Computed properties of Hf2Ti2N4BrCl3 (Pm)

This crystal was derived from HfTiN2Cl2 (P21/m; itself made from TiNCl by substitution) by replacing 25% of the Cl by Br in an ordered pattern.

Structure relaxed by PBE+D3(BJ) in the program GPAW. Also run on that structure: LDA (VASP). Relaxed separately: the machine-learned potential SevenNet-0+D3(BJ).

Computing times, on virtual CPUs of a shared server
Method | k-points | One run
PBE+D3(BJ) (GPAW) | 3×7×3 | 4.5 min on 4 CPUs
LDA (VASP) | 3×7×3 | not given
SevenNet-0+D3(BJ) | n/a | under 1 s on 1 CPU
One run is the wall time to compute the 12-atom cell from scratch, at fixed geometry with those k-points, plus any analysis of its bands, orbitals and charges, which differs between methods.

The formation energy's elemental references include the Br2 molecule.

The crystal is monoclinic (Pm). Its primitive cell in POSCAR format:
Hf2Ti2N4BrCl3
1.0
8.042 0 -0.0524
0 3.4009 0
-4.0729 0 8.1342
N Br Cl Ti Hf
4 1 3 2 2
Direct
0.1425 0.75 0.0461
0.8551 0.25 0.9495
0.6509 0.75 0.0388
0.3481 0.25 0.9584
0.5703 0.25 0.3686
0.4334 0.75 0.6482
0.0321 0.25 0.3138
0.9708 0.75 0.6832
0.0771 0.25 0.9084
0.9215 0.75 0.0884
0.5655 0.25 0.8846
0.4326 0.75 0.1119

Ti has 2 Cl at 2.50 and 4 N at 1.98 to 2.04 Å.

Property | PBE+D3(BJ) | SevenNet-0+D3(BJ) | LDA
Band gap (eV) | 1.11 | n/a | 1.00
Formation energy (eV/atom) | −1.707 | −1.801 | n/a
Volume per atom (Å³) | 18.48 | 18.36 | n/a
Bulk modulus (GPa) | n/a | 38 | n/a

In PBE+D3(BJ) the gap is direct; the valence edge is mainly N p; the conduction edge is mainly Ti d.

At 0 K, SevenNet-0+D3(BJ) finds no imaginary vibration in a supercell of 48 atoms. Its PBE+D3(BJ) energy of mixing from HfTiN2Cl2 and HfTiN2Br2 in the P21/m structure is +6 meV/atom.